Monoclinic Co2Zr3Si4 from first principles

The starting structure is a calculated one from the Alexandria database (agm003338301).

Structure relaxed by r2SCAN in our DFT code. Relaxed separately: PBEsol (our DFT code), the machine-learned potential SevenNet-0 and the hybrid HSE06 (our DFT code).

Computing times, on virtual CPUs of a shared Intel Xeon server
Method | k-points | One run
r2SCAN (our DFT code) | 9×9×4 | 77 s on 1 CPU
r2SCAN (VASP) | 9×9×4 | not given
PBEsol (our DFT code) | 9×9×4 | 59 s on 1 CPU
MS0 (VASP) | 9×9×4 | not given
r2SCAN+rVV10 (our DFT code) | 9×9×4 | 76 s on 1 CPU
HSE06 (our DFT code) | 9×9×4 | 77 s on 6 CPUs
SevenNet-0 | n/a | under 1 s on 1 CPU
One run is the wall time to compute the 9-atom cell from scratch, at fixed geometry with those k-points, plus any analysis of its bands, orbitals and charges, which differs between methods.

The properties listed below are for a state with no moment on Co. HSE06 tends to make a metal's bands too wide and its moments too large, so a GGA is often nearer to measurement. The density of states is a broadened average over interpolated bands, and can be 20% or more from the value at the Fermi level itself. The k-mesh alone can make changes of about 3% in the density of states, so its trend here is hardly resolved.

{"space_group": "C2/m (No. 12)", "abc_angstrom": [9.953, 3.867, 7.506], "angles": [90, 108.22, 90], "sites": [["Si", "4i", 0.0895, 0, 0.4039], ["Si", "4i", 0.7156, 0, 0.0765], ["Co", "4i", 0.3092, 0, 0.6334], ["Zr", "2a", 0, 0, 0], ["Zr", "4i", 0.377, 0, 0.3058]]}

At 0 K, PBEsol finds no imaginary vibration at the zone centre.

Formation energy (eV/atom): r2SCAN gives −0.805, PBEsol gives −0.908, SevenNet-0 gives −0.868, HSE06 gives −0.757
Bulk modulus (GPa): PBEsol gives 171, SevenNet-0 gives 156
Density of states within 0.4 eV of E_F (states/eV per atom): r2SCAN gives 0.57, PBEsol gives 0.61, HSE06 gives 0.40
Shear modulus (GPa): PBEsol gives 100, SevenNet-0 gives 56